Relaxed structures: LiNbO3

Superlattices of LiNbO3 and NaNbO3 were built with (0001) interfaces. Each has n planes of Li and then n of Na, and n was varied. Each stands free: its atoms and lattice relaxed, so the two kinds of layer share one in-plane lattice. The two pure crystals are given unstrained, in the same structure.

NaLiNb2O6 (R3), 1 + 1 superlattice, relaxed in PBE (VASP):
{"group": "R3", "cell": {"a": 5.393, "c": 14.003}, "sites": [["Li", "3a", 0, 0, 0.7887], ["Na", "3a", 0, 0, 0.2635], ["Nb", "3a", 0, 0, 0.0026], ["Nb", "3a", 0, 0, 0.4989], ["O", "9b", 0.0643, 0.3351, 0.0664], ["O", "9b", 0.0944, 0.7519, 0.5636]]}

NaLiNb2O6 (R3), 2 + 2 superlattice, relaxed in PBE (VASP):
{"group": "R3", "cell": {"a": 5.391, "c": 27.976}, "sites": [["Li", "3a", 0, 0, 0.144], ["Li", "3a", 0, 0, 0.3903], ["Na", "3a", 0, 0, 0.6324], ["Na", "3a", 0, 0, 0.8822], ["Nb", "3a", 0, 0, 0.0024], ["Nb", "3a", 0, 0, 0.2513], ["Nb", "3a", 0, 0, 0.4985], ["Nb", "3a", 0, 0, 0.7499], ["O", "9b", 0.0036, 0.61, 0.367], ["O", "9b", 0.0037, 0.3998, 0.1155], ["O", "9b", 0.0073, 0.4262, 0.6167], ["O", "9b", 0.0074, 0.5784, 0.865]]}
